Pd2NI (P42)

Pd2NI was modelled from Pd2NBr (P42; itself made from PdSe by substitution) by replacing Br by I.

Method
The geometry is from PBE (VASP, 520 eV cutoff) under symmetry constraints. Values from the machine-learned potential PET-MAD-S 1.6 follow a separate relaxation.

Computing times, on virtual CPUs of a shared server
Method | k-points | One run
PBE (VASP) | 4×4×5 | 2.5 min on 4 CPUs
r2SCAN (VASP) | 4×4×5 | 4.1 min on 6 CPUs
PET-MAD-S 1.6 | n/a | under 1 s on 1 CPU
One run is the wall time to compute the 16-atom cell from scratch, at fixed geometry with those k-points, plus any analysis of its bands, orbitals and charges, which differs between methods.

A machine-learned potential finds that this structure, once disturbed, distorts and gains at least 91 meV per atom. The density of states is a broadened average over interpolated bands, and can be 20% or more from the value at the Fermi level itself. The formation energy's elemental references include the I2 molecule.

Structure
The crystal is tetragonal (P42). Its primitive cell in fractional coordinates:
a, b, c = 7.473, 7.473, 6.271 Å; α, β, γ = 90°, 90°, 90°
N 0.9948 0.7473 0.2003
N 0.2527 0.9948 0.7003
N 0.7473 0.0052 0.7003
N 0.0052 0.2527 0.2003
I 0.2566 0.4852 0.7992
I 0.5148 0.2566 0.2992
I 0.4852 0.7434 0.2992
I 0.7434 0.5148 0.7992
Pd 0.3245 0.9141 0.9757
Pd 0.0859 0.3245 0.4757
Pd 0.9141 0.6755 0.4757
Pd 0.6755 0.0859 0.9757
Pd 0.5 0 0.6117
Pd 0 0.5 0.1117
Pd 0 0 0.6877
Pd 0 0 0.1877

Stability
At 0 K, PET-MAD-S 1.6 finds a vibration that is very soft or unstable. In PBE it is unstable against its elements.

Properties
Method | Formation energy (eV/atom) | Volume per atom (Å³) | Density of states within 0.4 eV of E_F (states/eV per atom)
PBE | 0.436 | 21.89 | 0.71
PET-MAD-S 1.6 | 0.429 | 21.61 | n/a

It has no band gap in PBE.